ZnTaSb2 (R3m)

ZnTaSb2 was built from ZnTiSb2 (R3m; itself made from AlSb by substitution) by replacing Ti by Ta.

PBE: plane-wave DFT (VASP), gave the structure
PET-OMAD-S: machine-learned potential, relaxed for itself

Computing times, on virtual CPUs of a shared server
Method | k-points | One run
PBE (VASP) | 10×10×10 | 3.5 min on 2 CPUs
PET-OMAD-S | n/a | under 1 s on 1 CPU
One run is the wall time to compute the 4-atom cell from scratch, at fixed geometry with those k-points, plus any analysis of its bands, orbitals and charges, which differs between methods.

A machine-learned potential finds that this structure, once disturbed, distorts and gains at least 342 meV per atom. The density of states is a broadened average over interpolated bands, and can be 20% or more from the value at the Fermi level itself. The Fermi velocity is from interpolated bands, which at times puts it 10 to 20% too low.

Property | Method and value
Formation energy (eV/atom) | PBE gives 0.520, PET-OMAD-S gives 0.576
Volume per atom (Å³) | PBE gives 30.33, PET-OMAD-S gives 28.84
Bulk modulus (GPa) | PET-OMAD-S gives 44
Density of states at E_F (states/eV per atom) | PBE gives 0.81
Mean Fermi velocity (10⁵ m/s) | PBE gives 2.1

It has no band gap in PBE, and the states at the Fermi level are mainly Ta d.

At 0 K, PET-OMAD-S finds it unstable, with imaginary vibration in a supercell of 16 atoms (down to 44i cm⁻¹). In PBE it is unstable against its elements.

{"space_group": "R3m (No. 160, hexagonal axes)", "abc_angstrom": [4.362, 4.362, 22.092], "angles": [90, 90, 120], "sites": [["Ta", "3a", 0, 0, 0.4947], ["Zn", "3a", 0, 0, 0.0046], ["Sb", "3a", 0, 0, 0.3738], ["Sb", "3a", 0, 0, 0.877]]}